Relaxed structures: CoAs2

A uniaxial stress strained CoAs2 along [100]. Positive strain is tensile. The atoms and the rest of the lattice relaxed, so that the only stress is the imposed one.

CoAs2 (Pnnm), -1% uniaxial strain along [100], relaxed in PBE (GPAW):
{"group": "Pnnm", "cell": {"a": 5.068, "b": 5.912, "c": 3.142}, "sites": [["As", "4g", 0.1883, 0.3636, 0], ["Co", "2a", 0, 0, 0]]}

CoAs2 (Pnnm), +1% uniaxial strain along [100], relaxed in PBE (GPAW):
{"group": "Pnnm", "cell": {"a": 5.171, "b": 5.901, "c": 3.1}, "sites": [["As", "4g", 0.1876, 0.3642, 0], ["Co", "2a", 0, 0, 0]]}

CoAs2 (Pnnm), +2% uniaxial strain along [100], relaxed in PBE (GPAW):
{"group": "Pnnm", "cell": {"a": 5.222, "b": 5.897, "c": 3.08}, "sites": [["As", "4g", 0.1872, 0.3645, 0], ["Co", "2a", 0, 0, 0]]}

CoAs2 (Pnnm), +2% uniaxial strain along [100], other dimensions held, relaxed in PBE (GPAW):
{"group": "Pnnm", "cell": {"a": 5.222, "b": 5.906, "c": 3.12}, "sites": [["As", "4g", 0.1881, 0.3647, 0], ["Co", "2a", 0, 0, 0]]}
